BaCaAuBi (F-43m)

This crystal was built from BaCaAuSb (F-43m) by replacing Sb by Bi.

How was it computed?
We optimised the atoms and lattice with plane-wave r2SCAN in VASP, keeping the symmetry. We then ran WC (Quantum ESPRESSO) on the result. For comparison we relaxed it with PBEsol (VASP) and the machine-learned potential PET-OMAD-S.

Computing times, on virtual CPUs of a shared Intel Xeon server
Method | k-points | One run
r2SCAN (VASP) | 6×6×6 | not given
PBEsol (VASP) | 6×6×6 | not given
WC (Quantum ESPRESSO) | 6×6×6 | 3.2 min on 1 CPU
r2SCAN+D3(BJ) (GPAW) | 6×6×6 | not given
HSE12s (VASP) | 4×4×4 | not given
HSE06 (VASP) | 4×4×4 | not given
PET-OMAD-S | n/a | under 1 s on 1 CPU
One run is the wall time to compute the 4-atom cell from scratch, at fixed geometry with those k-points, plus any analysis of its bands, orbitals and charges, which differs between methods.

Spin-orbit coupling is left out of the properties listed below, though the crystal holds Bi.

Where are the atoms?
data_BaCaAuBi
_symmetry_space_group_name_H-M 'F-43m'
_symmetry_Int_Tables_number 216
_cell_length_a 7.999
_cell_length_b 7.999
_cell_length_c 7.999
_cell_angle_alpha 90
_cell_angle_beta 90
_cell_angle_gamma 90
loop_
_atom_site_label
_atom_site_fract_x
_atom_site_fract_y
_atom_site_fract_z
Ca1 0 0 0.5
Bi1 0.25 0.25 0.75
Ba1 0 0 0
Au1 0.25 0.25 0.25

What does the calculation predict?
Property | r2SCAN | PBEsol | PET-OMAD-S | WC
Band gap (eV) | 0.63 | 0.33 | n/a | 0.37
Formation energy (eV/atom) | −0.941 | −0.810 | −0.785 | n/a
Volume per atom (Å³) | 31.99 | 30.45 | 30.59 | n/a
Bulk modulus (GPa) | n/a | 41 | 39 | n/a
Harmonic-mean electron mass (m_e) | 0.148 | 0.110 | n/a | n/a
Harmonic-mean hole mass (m_e) | 0.27 | 0.30 | n/a | n/a
Shear modulus (GPa) | n/a | 12 | 10 | n/a
Debye temperature from elasticity (K) | n/a | 132 | 120 | n/a
Highest TO phonon at Γ (cm⁻¹) | 126 | 130 | 129 | n/a

In r2SCAN the gap is indirect; the valence edge is mainly Bi p and Au s. mTASK in the program VASP has no result, as it failed a test of convergence.

What is known of its stability?
At 0 K, r2SCAN finds no imaginary vibration at the zone centre.